Relaxed structures: TiNb2Si2

Biaxial strain was applied to TiNb2Si2 in the (001) plane. Positive strain is tensile. Indices refer to the conventional cell of the ordered crystal (P4/mbm). The atoms and the rest of the lattice relaxed, so that the only stress is the imposed one.

TiNb2Si2 (P4/mbm), relaxed in PBEsol (Quantum ESPRESSO):
{"group": "P4/mbm", "cell": {"a": 6.634, "c": 3.467}, "sites": [["Nb", "4h", 0.172, 0.672, 0.5], ["Si", "4g", 0.1278, 0.3722, 0], ["Ti", "2a", 0, 0, 0]]}

TiNb2Si2 (P4/mbm), -0.75% biaxial strain in the (001) plane, relaxed in r2SCAN (VASP):
{"group": "P4/mbm", "cell": {"a": 6.616, "c": 3.51}, "sites": [["Nb", "4h", 0.1724, 0.6724, 0.5], ["Si", "4g", 0.1273, 0.3727, 0], ["Ti", "2a", 0, 0, 0]]}

TiNb2Si2 (P4/mbm), -0.75% biaxial strain in the (001) plane, relaxed in PBEsol (Quantum ESPRESSO):
{"group": "P4/mbm", "cell": {"a": 6.584, "c": 3.487}, "sites": [["Nb", "4h", 0.1721, 0.6721, 0.5], ["Si", "4g", 0.128, 0.372, 0], ["Ti", "2a", 0, 0, 0]]}

TiNb2Si2 (P4/mbm), -1.5% biaxial strain in the (001) plane, relaxed in r2SCAN (VASP):
{"group": "P4/mbm", "cell": {"a": 6.566, "c": 3.529}, "sites": [["Nb", "4h", 0.1725, 0.6725, 0.5], ["Si", "4g", 0.1275, 0.3725, 0], ["Ti", "2a", 0, 0, 0]]}

TiNb2Si2 (P4/mbm), -1.5% biaxial strain in the (001) plane, relaxed in PBEsol (Quantum ESPRESSO):
{"group": "P4/mbm", "cell": {"a": 6.534, "c": 3.506}, "sites": [["Nb", "4h", 0.1722, 0.6722, 0.5], ["Si", "4g", 0.1282, 0.3718, 0], ["Ti", "2a", 0, 0, 0]]}

TiNb2Si2 (P4/mbm), -2.25% biaxial strain in the (001) plane, relaxed in r2SCAN (VASP):
{"group": "P4/mbm", "cell": {"a": 6.516, "c": 3.55}, "sites": [["Nb", "4h", 0.1726, 0.6726, 0.5], ["Si", "4g", 0.1277, 0.3723, 0], ["Ti", "2a", 0, 0, 0]]}

TiNb2Si2 (P4/mbm), -2.25% biaxial strain in the (001) plane, relaxed in PBEsol (Quantum ESPRESSO):
{"group": "P4/mbm", "cell": {"a": 6.485, "c": 3.527}, "sites": [["Nb", "4h", 0.1723, 0.6723, 0.5], ["Si", "4g", 0.1284, 0.3716, 0], ["Ti", "2a", 0, 0, 0]]}

TiNb2Si2 (P4/mbm), -2.25% biaxial strain in the (001) plane, other dimensions held, relaxed in r2SCAN (VASP):
{"group": "P4/mbm", "cell": {"a": 6.516, "c": 3.491}, "sites": [["Nb", "4h", 0.1727, 0.6727, 0.5], ["Si", "4g", 0.1273, 0.3727, 0], ["Ti", "2a", 0, 0, 0]]}

TiNb2Si2 (P4/mbm), -2.25% biaxial strain in the (001) plane, other dimensions held, relaxed in PBEsol (Quantum ESPRESSO):
{"group": "P4/mbm", "cell": {"a": 6.485, "c": 3.467}, "sites": [["Nb", "4h", 0.1724, 0.6724, 0.5], ["Si", "4g", 0.128, 0.372, 0], ["Ti", "2a", 0, 0, 0]]}
